Relaxed structures: GaAlP2

In GaAlP2, one P atom in 16 (site 1 of 2) was replaced by C, O or Ge. All runs used one cell of 32 atoms, in which the atoms and the lattice relaxed.

C substituting for P (site 1 of 2) in GaAlP2 (Pmc21), 1 in 16, relaxed in PBEsol:
32
Lattice="0 6.5915 6.2878 0 -6.5834 6.2792 7.5893 0.004 6.2835" pbc="T T T"
Ga 1.897 1.09 2.775
Al 0.011 -2.226 3.129
P 1.897 -1.036 3.865
P 0.044 2.166 3.858
Ga 1.897 -1.072 6.219
Al 3.8 2.232 6.22
Ga 5.668 -1.108 6.287
Al 0.264 -4.551 6.389
C 1.897 -5.477 7.049
P 1.897 1.113 7.041
P 5.726 1.12 7.049
P 0.041 -2.25 7.052
P 3.754 -2.25 7.052
P 0.043 4.443 7.057
Al 0.023 -2.18 9.414
Al 3.772 -2.18 9.414
Ga 1.897 1.097 9.374
Ga 5.67 1.107 9.403
Al 3.783 4.366 9.416
P 3.75 -4.418 10.138
P 5.698 -1.094 10.216
P 5.686 5.494 10.22
P 1.897 -1.052 10.284
P 0.026 2.176 10.283
P 3.769 2.176 10.283
Al 7.584 2.236 12.504
Ga 5.716 -1.104 12.571
Ga 1.897 -0.772 12.661
Al 3.531 2.04 12.677
P 3.751 -2.14 13.336
P 5.658 1.124 13.333
Ga 5.714 1.111 15.687

Ge substituting for P (site 1 of 2) in GaAlP2 (Pmc21), 1 in 16, relaxed in PBEsol:
32
Lattice="0 6.6864 6.379 0 -6.6907 6.3835 7.6704 -0.0021 6.3813" pbc="T T T"
Al 0.009 -2.218 3.164
Ga 1.918 1.094 3.201
P 1.918 -1.122 4.027
Ga 5.778 -1.096 6.348
Ga 1.918 -1.125 6.384
Al 3.849 2.222 6.387
Ge 1.918 -5.587 7.195
P 3.866 -2.208 7.172
P 1.918 1.097 7.185
P 5.784 1.105 7.177
P 0.002 4.446 7.166
Al 3.843 -2.258 9.549
Ga 5.777 1.101 9.544
Al 3.826 4.469 9.543
Ga 1.918 1.086 9.556
P 1.918 -1.146 10.334
P 3.851 2.23 10.317
P 3.838 -4.468 10.404
P 5.75 -1.114 10.36
P 7.668 2.22 10.402
P 5.756 5.574 10.358
Al 7.645 -4.402 12.684
Ga 1.918 -1.13 12.702
Ga 5.727 -1.098 12.729
Al 3.861 2.286 12.682
Al 7.657 2.22 12.769
P 3.834 -2.245 13.55
P 7.64 -2.21 13.553
P 5.721 1.103 13.558
Al 7.662 -2.26 15.93
Ga 5.729 1.099 15.925
P 7.655 2.228 16.698
